Relaxed structures: Mo2S2SeTe

In Mo2S2SeTe, every Mo atom was replaced by Nb, Sn, Hf or Re. Each began in the structure of Mo2S2SeTe, and the atoms and the lattice relaxed within its symmetry.

Nb2S2SeTe (P3m1), relaxed in PBE+D3(BJ) (GPAW):
{"group": "P3m1", "cell": {"a": 3.406, "c": 12.501}, "sites": [["Nb", "1a", 0, 0, 0.2692], ["Nb", "1c", "2/3", "1/3", 0.7509], ["S", "1a", 0, 0, 0.8709], ["S", "1c", "2/3", "1/3", 0.3848], ["Se", "1a", 0, 0, 0.6144], ["Te", "1c", "2/3", "1/3", 0.1098]]}

Sn2S2SeTe (P3m1), unstable to distortion according to a learned potential, relaxed in PBE+D3(BJ) (GPAW):
{"group": "P3m1", "cell": {"a": 3.763, "c": 12.016}, "sites": [["S", "1a", 0, 0, 0.912], ["S", "1c", "2/3", "1/3", 0.386], ["Se", "1a", 0, 0, 0.6147], ["Sn", "1a", 0, 0, 0.2629], ["Sn", "1c", "2/3", "1/3", 0.7521], ["Te", "1c", "2/3", "1/3", 0.0723]]}

Hf2S2SeTe (P3m1), relaxed in PBE+D3(BJ) (GPAW):
{"group": "P3m1", "cell": {"a": 3.604, "c": 12.74}, "sites": [["Hf", "1a", 0, 0, 0.272], ["Hf", "1c", "2/3", "1/3", 0.75], ["S", "1a", 0, 0, 0.8679], ["S", "1c", "2/3", "1/3", 0.3835], ["Se", "1a", 0, 0, 0.6147], ["Te", "1c", "2/3", "1/3", 0.1119]]}

Re2S2SeTe (P3m1), unstable to distortion according to a learned potential, relaxed in PBE+D3(BJ) (GPAW):
{"group": "P3m1", "cell": {"a": 3.192, "c": 12.792}, "sites": [["Re", "1a", 0, 0, 0.2717], ["Re", "1c", "2/3", "1/3", 0.7525], ["S", "1a", 0, 0, 0.8688], ["S", "1c", "2/3", "1/3", 0.3859], ["Se", "1a", 0, 0, 0.6128], ["Te", "1c", "2/3", "1/3", 0.1083]]}

Hf2S2SeTe (P3m1), held on the lattice of Mo2S2SeTe, relaxed in PBE+D3(BJ) (GPAW):
{"group": "P3m1", "cell": {"a": 3.261, "c": 12.561}, "sites": [["Hf", "1a", 0, 0, 0.2738], ["Hf", "1c", "2/3", "1/3", 0.7488], ["S", "1a", 0, 0, 0.8776], ["S", "1c", "2/3", "1/3", 0.3988], ["Se", "1a", 0, 0, 0.6055], ["Te", "1c", "2/3", "1/3", 0.0954]]}
